Relaxed structures: SnSi4C5

In SnSi4C5, one Sn atom in 4 was replaced by Al or Nb. All runs used one cell of 40 atoms, in which the atoms and the lattice relaxed.

Al substituting for Sn in SnSi4C5 (P3m1), 1 in 4, relaxed in PBE (VASP):
{"group": "P3m1", "cell": {"a": 6.33, "c": 13.117}, "sites": [["Al", "1b", "1/3", "2/3", 0.5988], ["C", "1a", 0, 0, 0.2422], ["C", "1a", 0, 0, 0.8564], ["C", "1b", "1/3", "2/3", 0.0502], ["C", "1b", "1/3", "2/3", 0.4401], ["C", "1c", "2/3", "1/3", 0.6719], ["C", "3d", 0.0003, 0.5002, 0.8587], ["C", "3d", 0.0007, 0.5004, 0.2429], ["C", "3d", 0.1763, 0.3525, 0.668], ["C", "3d", 0.3332, 0.1666, 0.05], ["C", "3d", 0.3337, 0.1668, 0.432], ["Si", "1a", 0, 0, 0.0022], ["Si", "1a", 0, 0, 0.3869], ["Si", "1b", "1/3", "2/3", 0.1953], ["Si", "1c", "2/3", "1/3", 0.8132], ["Si", "3d", 0.0003, 0.5001, 0.0034], ["Si", "3d", 0.0047, 0.5024, 0.3887], ["Si", "3d", 0.1677, 0.3355, 0.8098], ["Si", "3d", 0.3335, 0.1668, 0.1955], ["Sn", "3d", 0.3311, 0.1655, 0.5986]]}

Nb substituting for Sn in SnSi4C5 (P3m1), 1 in 4, relaxed in PBE (VASP):
{"group": "P3m1", "cell": {"a": 6.329, "c": 13.255}, "sites": [["C", "1a", 0, 0, 0.2416], ["C", "1a", 0, 0, 0.8605], ["C", "1b", "1/3", "2/3", 0.0499], ["C", "1b", "1/3", "2/3", 0.4293], ["C", "1c", "2/3", "1/3", 0.6705], ["C", "3d", 0.1772, 0.3544, 0.6749], ["C", "3d", 0.3331, 0.1665, 0.0504], ["C", "3d", 0.3343, 0.1672, 0.4297], ["C", "3d", 0.5003, 0.0006, 0.2407], ["C", "3d", 0.5006, 0.0012, 0.8603], ["Nb", "1b", "1/3", "2/3", 0.5974], ["Si", "1a", 0, 0, 0.0042], ["Si", "1a", 0, 0, 0.3858], ["Si", "1b", "1/3", "2/3", 0.1943], ["Si", "1c", "2/3", "1/3", 0.812], ["Si", "3d", 0.0027, 0.5013, 0.3849], ["Si", "3d", 0.1674, 0.3348, 0.8154], ["Si", "3d", 0.3337, 0.1668, 0.1943], ["Si", "3d", 0.5004, 0.0007, 0.004], ["Sn", "3d", 0.3297, 0.1649, 0.597]]}
